Relaxed structures: Ag2ZnSnS3Te

In Ag2ZnSnS3Te, one Te atom in 5 was replaced by Cl, I or Bi. All runs used one cell of 40 atoms, in which the atoms and the lattice relaxed.

Ag2ZnSnS3Te (P1), relaxed in r2SCAN:
40
Lattice="-4.08 7.8376 6.2173 -4.0784 7.8379 -6.214 -8.1608 -3.9198 6.2195" pbc="T T T"
Sn -6.087 7.838 -2.939
Zn -6.239 11.757 -2.848
S -6.136 5.856 -1.494
S -6.135 9.82 -1.494
Ag -4.078 2.29 0.006
Ag -4.079 5.547 0.004
Ag -8.158 6.208 0.008
Ag -8.158 9.466 0.006
Ag -8.157 14.047 0.007
Te -4.211 -0.001 1.646
Te -8.291 3.918 1.647
Te -12.37 7.837 1.649
Te -4.21 7.837 1.645
Te -8.29 11.756 1.647
S -12.203 3.918 1.975
S -4.044 3.919 1.972
S -8.123 7.838 1.973
Sn -10.168 -0.001 3.279
Sn -6.088 3.919 3.277
Sn -10.167 7.838 3.278
Zn -6.241 -0.001 3.368
Zn -10.32 3.918 3.369
Zn -6.24 7.837 3.367
Zn -10.32 11.756 3.369
S -6.137 -1.938 4.722
S -6.137 1.937 4.721
S -10.217 1.981 4.724
S -10.217 5.856 4.723
S -6.137 5.9 4.722
S -14.297 9.774 4.725
S -10.216 9.819 4.723
S -6.137 9.775 4.721
Ag -8.16 -2.291 6.222
Ag -8.159 2.289 6.223
Ag -8.159 5.547 6.222
Ag -12.238 6.208 6.225
Ag -12.239 9.465 6.224
S -8.124 3.918 8.189
S -12.204 7.837 8.191
Sn -10.168 3.918 9.494

Ag2ZnSnS3Te (P1), relaxed in PBEsol:
40
Lattice="-4.071 7.7939 6.0721 -4.0735 7.7945 -6.0719 -8.1471 -3.8994 6.0731" pbc="T T T"
Sn -6.068 7.794 -2.874
Zn -6.23 11.691 -2.78
S -6.13 5.807 -1.42
S -6.128 9.781 -1.419
Ag -4.079 2.259 -0.006
Ag -4.08 5.534 -0.009
Ag -8.152 6.155 -0.005
Ag -8.153 9.431 -0.008
Ag -8.151 13.95 -0.006
Te -4.215 -0.001 1.583
Te -8.288 3.895 1.583
Te -12.361 7.792 1.584
Te -4.214 7.794 1.583
Te -8.287 11.69 1.583
S -12.162 3.896 1.881
S -4.014 3.898 1.88
S -8.087 7.794 1.881
Sn -10.142 -0.002 3.199
Sn -6.067 3.896 3.198
Sn -10.14 7.793 3.199
Zn -6.231 -0.002 3.292
Zn -10.304 3.895 3.293
Zn -6.229 7.793 3.292
Zn -10.302 11.69 3.292
S -6.129 -1.912 4.653
S -6.13 1.909 4.652
S -10.202 1.985 4.654
S -10.203 5.806 4.653
S -6.128 5.883 4.653
S -14.276 9.702 4.653
S -6.128 9.704 4.652
S -10.201 9.78 4.653
Ag -8.154 -2.262 6.064
Ag -8.152 2.258 6.067
Ag -8.152 5.533 6.064
Ag -12.225 6.154 6.067
Ag -12.225 9.43 6.064
S -8.087 3.896 7.953
S -12.16 7.793 7.953
Sn -10.14 3.895 9.271

Ag2ZnSnS3Te (P1), relaxed in HSE06:
40
Lattice="-4.1039 7.8968 6.2233 -4.1058 7.8962 -6.2211 -8.2088 -3.948 6.2234" pbc="T T T"
Sn -6.113 7.898 -2.942
Zn -6.301 11.846 -2.856
S -6.17 5.919 -1.511
S -6.171 9.875 -1.511
Ag -4.1 2.235 0.01
Ag -4.1 5.659 0.01
Ag -8.205 6.183 0.011
Ag -8.205 9.607 0.011
Ag -8.205 14.08 0.011
Te -4.22 -0.001 1.683
Te -8.325 3.947 1.684
Te -12.429 7.896 1.685
Te -4.22 7.896 1.683
Te -8.325 11.844 1.684
S -12.3 3.947 1.957
S -4.09 3.947 1.955
S -8.195 7.896 1.956
Sn -10.217 0.001 3.281
Sn -6.112 3.95 3.28
Sn -10.217 7.898 3.281
Zn -6.3 0.001 3.365
Zn -10.405 3.95 3.366
Zn -6.3 7.898 3.366
Zn -10.405 11.846 3.367
S -6.17 -1.969 4.711
S -10.275 1.979 4.712
S -6.169 1.971 4.711
S -10.274 5.92 4.712
S -6.17 5.928 4.711
S -14.379 9.868 4.713
S -10.275 9.876 4.712
S -6.169 9.868 4.711
Ag -8.204 -2.237 6.232
Ag -8.204 2.235 6.233
Ag -8.204 5.659 6.233
Ag -12.309 6.183 6.233
Ag -12.309 9.608 6.234
S -8.194 3.948 8.178
S -12.299 7.896 8.179
Sn -10.216 3.95 9.503

Cl substituting for Te in Ag2ZnSnS3Te (P1), 1 in 5, spin-polarized, relaxed in r2SCAN:
40
Lattice="-4.1578 7.6964 6.1258 -4.1997 7.6983 -6.1542 -8.3199 -3.8411 6.1148" pbc="T T T"
S -4.364 7.688 -4.153
Sn -6.356 7.694 -2.813
S -6.302 5.707 -1.362
S -6.291 9.654 -1.376
Ag -8.455 6.04 -0.062
Ag -8.361 13.803 -0.064
Ag -4.09 2.271 0.016
Ag -4.117 5.373 0.01
Ag -8.451 9.215 0.016
Cl -9.383 3.867 1.432
Te -4.329 -0.027 1.624
Te -4.239 7.672 1.607
Te -12.506 7.759 1.616
Te -8.451 11.54 1.611
S -3.871 3.805 1.938
S -8.216 7.546 1.944
Sn -6.321 3.836 2.849
Sn -10.368 0.056 3.183
Sn -10.282 7.691 3.215
Zn -6.423 0.062 3.346
Zn -10.759 3.878 3.269
Zn -6.313 7.639 3.349
Zn -14.574 7.685 3.306
Zn -10.508 11.559 3.307
S -6.316 -1.892 4.643
S -6.182 1.947 4.621
S -10.393 2.016 4.642
S -6.163 5.737 4.612
S -6.211 9.609 4.623
S -10.415 5.735 4.668
S -14.562 9.608 4.657
S -10.35 9.665 4.698
Ag -8.221 2.321 6.038
Ag -8.219 5.42 5.992
Ag -12.475 6.141 6.128
Ag -12.459 9.402 6.055
Ag -8.35 -2.244 6.153
S -12.449 7.843 8.026
S -8.23 3.912 8.068
Sn -10.323 3.842 9.335

Cl substituting for Te in Ag2ZnSnS3Te (P1), 1 in 5, spin-polarized, relaxed in PBEsol:
40
Lattice="-4.1243 7.6556 5.9874 -4.1779 7.6624 -6.0296 -8.2597 -3.8248 5.9772" pbc="T T T"
S -4.288 7.644 -4.125
Sn -6.302 7.652 -2.782
Zn -6.232 11.478 -2.745
S -6.25 5.666 -1.315
S -6.241 9.613 -1.329
Ag -8.379 6.029 -0.098
Ag -8.341 13.716 -0.091
Ag -4.087 2.239 0.01
Ag -4.108 5.373 -0.018
Ag -8.37 9.184 -0.012
Cl -9.222 3.858 1.405
Te -12.456 7.73 1.542
Te -8.403 11.48 1.535
Te -4.305 -0.054 1.552
Te -4.223 7.643 1.551
S -3.84 3.807 1.862
S -8.143 7.526 1.852
Sn -6.275 3.799 2.754
Sn -10.29 0.05 3.112
Sn -10.216 7.665 3.128
Zn -10.655 3.86 3.187
Zn -10.441 11.497 3.22
Zn -6.351 0.048 3.275
Zn -6.267 7.601 3.269
S -6.135 1.929 4.548
S -6.15 5.701 4.524
S -6.269 -1.874 4.598
S -10.32 2.02 4.572
S -10.359 5.703 4.589
S -14.481 9.547 4.599
S -6.18 9.543 4.561
S -10.29 9.635 4.626
Ag -8.201 5.378 5.843
Ag -8.18 2.297 5.886
Ag -12.385 9.335 5.894
Ag -8.306 -2.213 6.011
Ag -12.401 6.101 5.989
S -12.329 7.8 7.818
S -8.157 3.868 7.852
Sn -10.249 3.817 9.137

I substituting for Te in Ag2ZnSnS3Te (P1), 1 in 5, spin-polarized, relaxed in r2SCAN:
40
Lattice="-4.1331 7.8355 6.197 -4.1373 7.8353 -6.1967 -8.2583 -3.9123 6.1967" pbc="T T T"
S -4.215 7.828 -4.201
Sn -6.258 7.83 -2.897
Zn -6.264 11.731 -2.853
S -6.23 5.834 -1.451
S -6.22 9.817 -1.457
Ag -8.319 6.377 -0.127
Ag -4.074 2.245 0.002
Ag -4.126 5.579 -0.003
Ag -8.265 9.448 0.047
Ag -8.246 14.039 0.011
Te -4.308 -0.029 1.649
I -8.73 3.927 1.573
Te -4.244 7.861 1.642
Te -12.466 7.843 1.65
Te -8.399 11.752 1.658
S -3.949 3.913 1.909
S -8.174 7.762 1.987
Sn -6.059 3.917 3.232
Sn -10.293 0.032 3.258
Sn -10.248 7.827 3.261
Zn -6.344 0.014 3.365
Zn -6.27 7.839 3.377
Zn -10.46 11.749 3.364
Zn -10.692 3.938 3.464
S -6.257 -1.938 4.69
S -6.171 1.907 4.738
S -10.33 2.009 4.727
S -10.342 5.862 4.744
S -6.169 5.93 4.733
S -14.49 9.763 4.692
S -10.295 9.813 4.72
S -6.184 9.794 4.696
Ag -12.385 9.321 6.035
Ag -8.263 -2.285 6.218
Ag -8.217 2.291 6.173
Ag -8.211 5.533 6.165
Ag -12.395 6.243 6.226
S -8.207 3.912 8.164
S -12.364 7.941 8.157
Sn -10.273 3.913 9.443

I substituting for Te in Ag2ZnSnS3Te (P1), 1 in 5, spin-polarized, relaxed in PBEsol:
40
Lattice="-4.1087 7.8238 6.0558 -4.1029 7.8249 -6.0507 -8.2105 -3.9107 6.0601" pbc="T T T"
S -4.12 7.815 -4.176
Sn -6.173 7.818 -2.843
Zn -6.25 11.72 -2.769
S -6.158 5.81 -1.394
S -6.175 9.817 -1.393
Ag -8.228 6.325 -0.14
Ag -4.061 2.217 -0.005
Ag -4.08 5.623 -0.004
Ag -8.202 9.432 0.026
Ag -8.216 13.969 0.008
Te -4.289 -0.023 1.59
I -8.506 3.918 1.606
Te -12.449 7.839 1.592
Te -4.246 7.866 1.583
Te -8.364 11.711 1.589
S -3.941 3.916 1.81
S -8.123 7.747 1.888
Sn -10.226 0.018 3.187
Sn -5.984 3.904 3.226
Sn -10.204 7.82 3.18
Zn -6.299 -0.01 3.298
Zn -6.256 7.834 3.293
Zn -10.39 11.729 3.29
Zn -10.598 3.928 3.388
S -6.207 -1.93 4.641
S -14.41 9.732 4.646
S -10.239 9.817 4.649
S -6.155 9.753 4.63
S -6.163 1.87 4.681
S -10.259 2.017 4.652
S -10.291 5.838 4.668
S -6.175 5.946 4.665
Ag -12.313 9.333 5.897
Ag -8.188 2.276 6.049
Ag -8.203 5.55 6.033
Ag -8.218 -2.244 6.071
Ag -12.324 6.231 6.081
S -8.147 3.916 7.939
S -12.263 7.921 7.935
Sn -10.216 3.902 9.238

I substituting for Te in Ag2ZnSnS3Te (P1), 1 in 5, spin-polarized, relaxed in HSE06:
40
Lattice="-4.1561 7.8788 6.2026 -4.1717 7.8787 -6.2101 -8.3083 -3.9331 6.1987" pbc="T T T"
S -4.282 7.869 -4.231
Sn -6.298 7.874 -2.909
Zn -6.317 11.796 -2.868
S -6.273 5.889 -1.471
S -6.258 9.85 -1.478
Ag -8.375 6.329 -0.113
Ag -4.091 2.207 0.012
Ag -4.149 5.663 0.004
Ag -8.313 9.558 0.041
Ag -8.301 14.039 -0.004
I -8.824 3.949 1.566
Te -4.323 -0.027 1.685
Te -12.518 7.888 1.679
Te -4.253 7.902 1.677
Te -8.436 11.817 1.692
S -3.971 3.937 1.899
S -8.251 7.815 1.975
Sn -6.087 3.936 3.217
Sn -10.352 0.038 3.256
Sn -10.302 7.87 3.262
Zn -6.406 0.022 3.369
Zn -10.785 3.964 3.434
Zn -6.328 7.878 3.381
Zn -10.552 11.815 3.359
S -6.29 -1.966 4.676
S -6.197 1.932 4.734
S -10.398 2.011 4.704
S -10.403 5.908 4.722
S -6.201 5.947 4.723
S -14.572 9.836 4.672
S -10.356 9.849 4.709
S -6.219 9.871 4.684
Ag -12.459 9.456 6.059
Ag -8.312 -2.23 6.22
Ag -8.268 2.238 6.17
Ag -8.254 5.633 6.173
Ag -12.466 6.216 6.224
S -12.465 7.973 8.148
S -8.279 3.932 8.158
Sn -10.326 3.935 9.45

Bi substituting for Te in Ag2ZnSnS3Te (P1), 1 in 5, spin-polarized, relaxed in r2SCAN:
40
Lattice="-4.1061 7.7755 6.2395 -4.0891 7.7757 -6.2256 -8.2116 -3.8921 6.2469" pbc="T T T"
Sn -6.13 7.787 -2.945
Zn -6.264 11.643 -2.833
S -6.152 5.792 -1.51
S -6.143 9.734 -1.452
Ag -8.227 6.239 -0.141
Ag -8.179 13.932 0.042
Ag -4.052 2.306 0.055
Ag -4.139 5.499 0.055
Ag -8.147 9.294 0.083
Bi -8.446 3.874 1.508
Te -4.263 -0.004 1.667
Te -12.43 7.772 1.687
Te -4.24 7.833 1.653
Te -8.317 11.615 1.659
S -12.286 3.862 2.035
S -4.049 3.909 2.029
S -8.146 7.589 1.996
Sn -10.249 0.023 3.336
Sn -6.177 3.882 3.253
Sn -10.216 7.725 3.295
Zn -6.275 0.056 3.406
Zn -10.362 3.879 3.416
Zn -6.247 7.743 3.41
Zn -10.381 11.65 3.357
S -6.243 -1.913 4.719
S -10.188 9.724 4.714
S -6.17 9.69 4.74
S -6.106 1.933 4.788
S -10.312 1.963 4.815
S -10.316 5.807 4.805
S -6.13 5.844 4.768
S -14.383 9.708 4.75
Ag -12.256 9.309 6.09
Ag -8.175 2.246 6.205
Ag -8.186 5.52 6.204
Ag -8.234 -2.307 6.281
Ag -12.301 6.277 6.348
S -8.179 3.884 8.201
S -12.296 7.974 8.258
Sn -10.224 3.89 9.501

Bi substituting for Te in Ag2ZnSnS3Te (P1), 1 in 5, spin-polarized, relaxed in PBEsol:
40
Lattice="-4.0947 7.6874 6.1193 -4.0731 7.6871 -6.102 -8.1967 -3.853 6.1276" pbc="T T T"
Sn -6.092 7.705 -2.889
Zn -6.248 11.499 -2.758
S -6.118 5.697 -1.458
S -6.117 9.634 -1.354
Ag -8.216 6.121 -0.227
Ag -8.16 13.741 0.046
Ag -4.04 2.274 0.057
Ag -4.135 5.474 0.051
Ag -8.094 9.114 0.128
Bi -8.428 3.825 1.465
Te -4.259 -0.004 1.617
Te -12.429 7.678 1.643
Te -4.26 7.784 1.591
Te -8.29 11.44 1.596
S -8.109 7.365 1.923
S -12.22 3.799 1.966
S -4.024 3.886 1.962
Sn -6.148 3.831 3.206
Sn -10.194 7.619 3.229
Sn -10.216 0.022 3.281
Zn -6.249 0.074 3.343
Zn -6.237 7.645 3.347
Zn -10.347 11.507 3.271
Zn -10.341 3.831 3.381
S -6.264 -1.874 4.651
S -6.123 5.785 4.731
S -14.369 9.59 4.695
S -10.136 9.627 4.654
S -6.162 9.554 4.693
S -6.061 1.899 4.765
S -10.287 1.954 4.784
S -10.326 5.723 4.777
Ag -12.23 9.24 5.888
Ag -8.15 2.197 6.062
Ag -8.197 5.469 6.056
Ag -8.233 -2.277 6.154
Ag -12.28 6.274 6.278
S -8.139 3.84 7.988
S -12.239 8.016 8.071
Sn -10.198 3.849 9.289

Bi substituting for Te in Ag2ZnSnS3Te (P1), 1 in 5, spin-polarized, relaxed in HSE06:
40
Lattice="-4.1307 7.8282 6.2537 -4.1167 7.8268 -6.2397 -8.2572 -3.9145 6.2585" pbc="T T T"
S -4.122 7.814 -4.245
Sn -6.151 7.838 -2.949
Zn -6.334 11.723 -2.844
S -6.176 5.848 -1.526
S -6.184 9.784 -1.472
Ag -8.264 6.212 -0.149
Ag -8.234 13.954 0.049
Ag -4.07 2.243 0.054
Ag -4.153 5.602 0.069
Ag -8.197 9.411 0.083
Bi -8.487 3.899 1.569
Te -4.265 -0.005 1.71
Te -12.49 7.831 1.729
Te -4.249 7.887 1.691
Te -8.353 11.691 1.696
S -4.095 3.926 2.01
S -8.218 7.638 1.984
Sn -10.295 0.028 3.336
Sn -6.196 3.909 3.268
Sn -10.264 7.777 3.301
Zn -6.332 0.06 3.408
Zn -10.461 3.91 3.431
Zn -6.304 7.795 3.409
Zn -10.461 11.731 3.361
S -6.267 -1.937 4.716
S -14.47 9.792 4.746
S -10.246 9.773 4.708
S -6.199 9.774 4.73
S -10.368 1.959 4.81
S -6.143 1.961 4.786
S -10.37 5.869 4.805
S -6.164 5.872 4.765
Ag -12.328 9.439 6.091
Ag -8.222 2.195 6.223
Ag -8.227 5.628 6.226
Ag -8.275 -2.236 6.294
Ag -12.377 6.266 6.356
S -8.247 3.912 8.21
S -12.387 8.028 8.255
Sn -10.274 3.922 9.525
